Tetragonal LuGe2TaO6 from first principles

LuGe2TaO6 was derived from ScGe2TaO6 (P4/mmm; itself made from PbHfO3 by substitution) by replacing Sc by Lu.

How was it computed?
VASP relaxed the cell in PBEsol, with PBE PAW potentials (O, Ge_d, Lu, Ta_pv), a 520 eV cutoff, Gaussian smearing of 0.1 eV. That geometry also served for mBJ (VASP). A copy was also relaxed with the machine-learned potential SevenNet-l3i5.

Computing times, on virtual CPUs of a shared server
Method | k-points | One run
PBEsol (VASP) | 8×8×4 | 3.1 min on 1 CPU
mBJ (VASP) | 8×8×4 | 21 min on 2 CPUs
SevenNet-l3i5 | n/a | under 1 s on 1 CPU
One run is the wall time to compute the 10-atom cell from scratch, at fixed geometry with those k-points, plus any analysis of its bands, orbitals and charges, which differs between methods.

A machine-learned potential finds that this structure, once disturbed, distorts and gains at least 376 meV per atom.

Where are the atoms?
Tetragonal, P4/mmm (No. 123), with a = 4.075 Å, c = 8.175 Å
O 2h (1/2, 1/2, 0.238), 2f (0, 1/2, 0), 2e (0, 1/2, 1/2)
Lu 1d (1/2, 1/2, 1/2)
Ge 2g (0, 0, 0.294)
Ta 1c (1/2, 1/2, 0)

Ta has 6 O at 1.95 to 2.04 Å.

What is known of its stability?
At 0 K, SevenNet-l3i5 finds it unstable, with imaginary vibration at the zone centre (down to 343i cm⁻¹).

What does the calculation predict?
Band gap (eV): PBEsol gives 0.14, mBJ gives 0.71
Formation energy (eV/atom): PBEsol gives −1.940, SevenNet-l3i5 gives −1.920
Volume per atom (Å³): PBEsol gives 13.57, SevenNet-l3i5 gives 13.69

The PBEsol gap is so narrow that the bands may be crossed or inverted.